Relaxed structures: MoO3

Biaxial strain was applied to MoO3 in the (100) plane. Positive strain is tensile. The atoms and the rest of the lattice relaxed, so that the only stress is the imposed one.

MoO3 (Pnma), relaxed in r2SCAN+rVV10 (VASP):
{"group": "Pnma", "cell": {"a": 13.682, "b": 3.687, "c": 3.903}, "sites": [["Mo", "4c", 0.1054, 0.25, 0.0767], ["O", "4c", 0.0666, 0.75, 0.0001], ["O", "4c", 0.0891, 0.25, 0.521], ["O", "4c", 0.2272, 0.25, 0.0345]]}

MoO3 (Pnma), -0.8% biaxial strain in the (100) plane, relaxed in r2SCAN+rVV10 (VASP):
{"group": "Pnma", "cell": {"a": 13.838, "b": 3.658, "c": 3.872}, "sites": [["Mo", "4c", 0.106, 0.25, 0.0726], ["O", "4c", 0.0665, 0.75, 0.9971], ["O", "4c", 0.0888, 0.25, 0.521], ["O", "4c", 0.2265, 0.25, 0.0344]]}

MoO3 (Pnma), -0.8% biaxial strain in the (100) plane, relaxed in rev-vdW-DF2 (VASP):
{"group": "Pnma", "cell": {"a": 14.33, "b": 3.674, "c": 3.871}, "sites": [["Mo", "4c", 0.1035, 0.25, 0.0669], ["O", "4c", 0.0651, 0.75, 0.9961], ["O", "4c", 0.0866, 0.25, 0.5194], ["O", "4c", 0.2206, 0.25, 0.0318]]}

MoO3 (Pnma), +0.8% biaxial strain in the (100) plane, relaxed in r2SCAN+rVV10 (VASP):
{"group": "Pnma", "cell": {"a": 13.534, "b": 3.717, "c": 3.934}, "sites": [["Mo", "4c", 0.1049, 0.25, 0.0806], ["O", "4c", 0.0667, 0.75, 0.0033], ["O", "4c", 0.0894, 0.25, 0.5208], ["O", "4c", 0.2279, 0.25, 0.0342]]}

MoO3 (Pnma), +0.8% biaxial strain in the (100) plane, relaxed in rev-vdW-DF2 (VASP):
{"group": "Pnma", "cell": {"a": 13.959, "b": 3.733, "c": 3.934}, "sites": [["Mo", "4c", 0.1026, 0.25, 0.0756], ["O", "4c", 0.0656, 0.75, 0.0024], ["O", "4c", 0.0874, 0.25, 0.5197], ["O", "4c", 0.2227, 0.25, 0.0321]]}

MoO3 (Pnma), +1.6% biaxial strain in the (100) plane, relaxed in r2SCAN+rVV10 (VASP):
{"group": "Pnma", "cell": {"a": 13.396, "b": 3.746, "c": 3.965}, "sites": [["Mo", "4c", 0.1043, 0.25, 0.0845], ["O", "4c", 0.0668, 0.75, 0.0066], ["O", "4c", 0.0897, 0.25, 0.5204], ["O", "4c", 0.2285, 0.25, 0.0339]]}

MoO3 (Pnma), +1.6% biaxial strain in the (100) plane, relaxed in rev-vdW-DF2 (VASP):
{"group": "Pnma", "cell": {"a": 13.797, "b": 3.762, "c": 3.965}, "sites": [["Mo", "4c", 0.1022, 0.25, 0.0796], ["O", "4c", 0.0657, 0.75, 0.0057], ["O", "4c", 0.0878, 0.25, 0.5194], ["O", "4c", 0.2235, 0.25, 0.0319]]}

MoO3 (Pnma), +1.6% biaxial strain in the (100) plane, other dimensions held, relaxed in r2SCAN+rVV10 (VASP):
{"group": "Pnma", "cell": {"a": 13.682, "b": 3.746, "c": 3.965}, "sites": [["Mo", "4c", 0.1028, 0.25, 0.0831], ["O", "4c", 0.0657, 0.75, 0.006], ["O", "4c", 0.0886, 0.25, 0.5195], ["O", "4c", 0.2244, 0.25, 0.0333]]}

MoO3 (Pnma), +1.6% biaxial strain in the (100) plane, other dimensions held, relaxed in rev-vdW-DF2 (VASP):
{"group": "Pnma", "cell": {"a": 14.139, "b": 3.762, "c": 3.965}, "sites": [["Mo", "4c", 0.1003, 0.25, 0.0783], ["O", "4c", 0.0644, 0.75, 0.0051], ["O", "4c", 0.0862, 0.25, 0.5185], ["O", "4c", 0.2187, 0.25, 0.0312]]}
